Tetragonal PdTl2F5 from first principles

The starting structure is a calculated one from the Alexandria database (agm005941924).

r2SCAN: meta-GGA DFT (VASP), gave the structure
PBEsol: plane-wave DFT (Quantum ESPRESSO), relaxed for itself
SevenNet-l3i5: machine-learned potential, relaxed for itself

Computing times, on virtual CPUs of a shared Intel Xeon server
Method | k-points | One run
r2SCAN (VASP) | 6×6×8 | not given
r2SCAN (GPAW) | 6×6×8 | 3 min on 8 CPUs
PBEsol (Quantum ESPRESSO) | 6×6×8 | not given
OFR2 (VASP) | 6×6×8 | not given
SevenNet-l3i5 | n/a | under 1 s on 1 CPU
One run is the wall time to compute the 8-atom cell from scratch, at fixed geometry with those k-points, plus any analysis of its bands, orbitals and charges, which differs between methods.

The density of states is a broadened average over interpolated bands, and can be 20% or more from the value at the Fermi level itself.

Method | Formation energy (eV/atom) | Volume per atom (Å³) | Bulk modulus (GPa) | Density of states at E_F (states/eV per atom)
r2SCAN | −1.768 | 18.90 | n/a | 0.07
PBEsol | −1.534 | 18.83 | n/a | 0.07
SevenNet-l3i5 | −1.627 | 20.48 | 21 | n/a

It has no band gap in r2SCAN, and the states at the Fermi level are mainly Pd d and F p. The hybrid HSE06 in the program VASP has no result, as it failed a test of convergence. PBEsol+DMFT in the program w2dynamics has no result, as its self-consistent loop didn't settle.

At 0 K, SevenNet-l3i5 finds it unstable, with imaginary vibration at the zone centre (down to 47i cm⁻¹).

The crystal is tetragonal (P4/mmm). Its primitive cell in extended XYZ format, in Å:
8
Lattice="5.979 0 0 0 5.979 0 0 0 4.2303" pbc="T T T"
F 0 0 2.115
F 1.388 1.388 0
F 4.591 4.591 0
F 4.591 1.388 0
F 1.388 4.591 0
Pd 0 0 0
Tl 0 2.989 2.115
Tl 2.989 0 2.115